Relaxed structures: FeSO4

One point defect at a time was put into FeSO4: O vacancy (site 1 of 3); O vacancy (site 2 of 3). The perfect cell has 24 atoms. Its lattice was held, and the atoms relaxed.

FeSO4 (Pmn21), spin-polarized, not the ground state, relaxed in HSE06:
{"group": "Pmn2_1", "cell": {"a": 6.018, "b": 4.783, "c": 4.719}, "sites": [["Fe", "2a", 0, 0.0847, 0.0044], ["O", "2a", 0, 0.3857, 0.3486], ["O", "2a", 0, 0.6982, 0.7501], ["O", "4b", 0.1952, 0.8274, 0.3208], ["S", "2a", 0, 0.6736, 0.4428]]}

FeSO4 (Pmn21), spin-polarized, not the ground state, relaxed in PBEsol:
{"group": "Pmn2_1", "cell": {"a": 5.927, "b": 4.749, "c": 4.669}, "sites": [["Fe", "2a", 0, 0.0782, 0.0073], ["O", "2a", 0, 0.3768, 0.3464], ["O", "2a", 0, 0.694, 0.7568], ["O", "4b", 0.2, 0.8273, 0.3169], ["S", "2a", 0, 0.6695, 0.4431]]}

FeSO4 (Pmn21), spin-polarized, not the ground state, relaxed in r2SCAN:
{"group": "Pmn2_1", "cell": {"a": 5.985, "b": 4.748, "c": 4.677}, "sites": [["Fe", "2a", 0, 0.083, 0.0024], ["O", "2a", 0, 0.378, 0.3491], ["O", "2a", 0, 0.6945, 0.755], ["O", "4b", 0.197, 0.8254, 0.3188], ["S", "2a", 0, 0.6697, 0.4434]]}

A neutral O vacancy (site 1 of 3) in FeSO4 (Pmn21), 24-atom cell, spin-polarized, not the ground state, relaxed in HSE06:
23
Lattice="0 4.7831 4.7187 0 -4.7831 4.7187 6.0184 0 4.7187" pbc="T T T"
S 0 1.699 2.652
O 0 -1.91 3.052
O 1.171 0.833 3.184
Fe 0 -0.406 4.609
Fe 0 4.55 4.87
S 3.02 -1.572 4.988
O 3.021 -2.947 5.436
O 2.997 1.836 5.436
O 1.844 -0.836 5.55
O 4.199 -0.838 5.567
O 1.82 3.945 5.567
O 0 -3.248 5.884
O 0 1.384 5.883
Fe 2.975 -4.377 7.072
Fe 3.043 0.406 7.072
S 0 1.495 7.332
O 4.851 -4.033 7.917
O 1.167 0.75 7.917
O 4.847 0.833 7.903
O 2.98 -1.46 8.255
O 3.038 3.323 8.255
S 2.998 -1.572 9.706
O 4.175 -0.836 10.269

A neutral O vacancy (site 1 of 3) in FeSO4 (Pmn21), 24-atom cell, spin-polarized, not the ground state, relaxed in PBEsol:
23
Lattice="0 4.7491 4.669 0 -4.7491 4.669 5.9271 0 4.669" pbc="T T T"
S 0 1.714 2.623
O 0 -1.854 3.039
O 1.18 0.825 3.173
Fe 0 -0.37 4.552
Fe 0 4.543 4.795
S 2.972 -1.577 4.935
O 2.972 -2.966 5.39
O 2.955 1.783 5.39
O 1.783 -0.828 5.508
O 4.16 -0.829 5.532
O 1.767 3.92 5.532
O 0 -3.207 5.788
O 0 1.404 5.79
Fe 2.926 -4.375 6.981
Fe 3.001 0.374 6.981
S 0 1.506 7.254
O 4.749 -4.005 7.847
O 1.178 0.744 7.847
O 4.747 0.825 7.842
O 2.932 -1.465 8.138
O 2.996 3.284 8.138
S 2.955 -1.577 9.604
O 4.144 -0.828 10.177

A neutral O vacancy (site 1 of 3) in FeSO4 (Pmn21), 24-atom cell, spin-polarized, not the ground state, relaxed in r2SCAN:
23
Lattice="0 4.7481 4.6766 0 -4.7481 4.6766 5.9852 0 4.6766" pbc="T T T"
S 0 1.717 2.624
O 0 -1.858 3.03
O 1.176 0.844 3.168
Fe 0 -0.392 4.582
Fe 0 4.497 4.823
S 2.999 -1.577 4.939
O 2.996 -2.961 5.384
O 2.989 1.787 5.384
O 1.822 -0.832 5.512
O 4.187 -0.845 5.523
O 1.799 3.903 5.523
O 0 -3.207 5.806
O 0 1.399 5.811
Fe 2.956 -4.349 7.016
Fe 3.029 0.399 7.016
S 0 1.504 7.268
O 4.809 0.844 7.845
O 4.814 -3.995 7.857
O 1.171 0.753 7.857
O 2.973 -1.464 8.157
O 3.013 3.284 8.157
S 2.986 -1.577 9.616
O 4.163 -0.832 10.189

A neutral O vacancy (site 2 of 3) in FeSO4 (Pmn21), 24-atom cell, spin-polarized, not the ground state, relaxed in HSE06:
23
Lattice="0 4.7831 4.7187 0 -4.7831 4.7187 6.0184 0 4.7187" pbc="T T T"
S 0 1.52 2.422
O 1.17 0.829 3.17
O 0 -1.881 3.258
Fe 0 4.046 4.56
Fe 0 -0.239 4.718
S 2.994 -1.54 4.996
O 2.901 -2.907 5.466
O 4.23 -0.881 5.535
O 3.118 1.876 5.466
O 1.789 3.902 5.535
O 1.875 -0.722 5.573
O 0 1.528 5.992
Fe 2.991 -4.362 7.095
Fe 3.027 0.421 7.095
S 0 1.555 7.457
O 0 -1.845 7.594
O 4.848 0.829 7.889
O 4.847 -4 7.981
O 1.172 0.783 7.981
O 3.038 -1.448 8.263
O 2.981 3.335 8.263
S 3.025 -1.54 9.714
O 4.143 -0.722 10.292

A neutral O vacancy (site 2 of 3) in FeSO4 (Pmn21), 24-atom cell, spin-polarized, not the ground state, relaxed in PBEsol:
23
Lattice="0 4.7491 4.669 0 -4.7491 4.669 5.9271 0 4.669" pbc="T T T"
S 0 1.531 2.384
O 0 -1.823 3.217
O 1.179 0.82 3.155
Fe 0 4.066 4.503
Fe 0 -0.216 4.651
S 2.949 -1.547 4.942
O 2.859 -2.926 5.422
O 3.068 1.823 5.422
O 4.186 -0.862 5.504
O 1.81 -0.722 5.524
O 1.741 3.887 5.504
O 0 1.527 5.89
Fe 2.948 -4.364 7.007
Fe 2.979 0.385 7.007
S 0 1.563 7.37
O 0 -1.789 7.525
O 4.748 0.82 7.824
O 4.745 -3.969 7.913
O 1.183 0.78 7.913
O 2.984 -1.458 8.145
O 2.943 3.291 8.145
S 2.978 -1.547 9.611
O 4.117 -0.722 10.193

A neutral O vacancy (site 2 of 3) in FeSO4 (Pmn21), 24-atom cell, spin-polarized, not the ground state, relaxed in r2SCAN:
23
Lattice="0 4.7481 4.6766 0 -4.7481 4.6766 5.9852 0 4.6766" pbc="T T T"
S 0 1.523 2.387
O 0 -1.832 3.226
O 1.176 0.835 3.155
Fe 0 4.028 4.537
Fe 0 -0.236 4.687
S 2.977 -1.546 4.947
O 2.885 -2.92 5.416
O 3.1 1.828 5.416
O 4.213 -0.878 5.499
O 1.851 -0.725 5.527
O 1.772 3.87 5.499
O 0 1.533 5.916
Fe 2.974 -4.334 7.038
Fe 3.011 0.414 7.038
S 0 1.56 7.389
O 0 -1.795 7.506
O 4.81 0.835 7.831
O 4.81 -3.964 7.92
O 1.176 0.784 7.92
O 3.016 -1.455 8.164
O 2.969 3.293 8.164
S 3.008 -1.546 9.623
O 4.134 -0.725 10.203
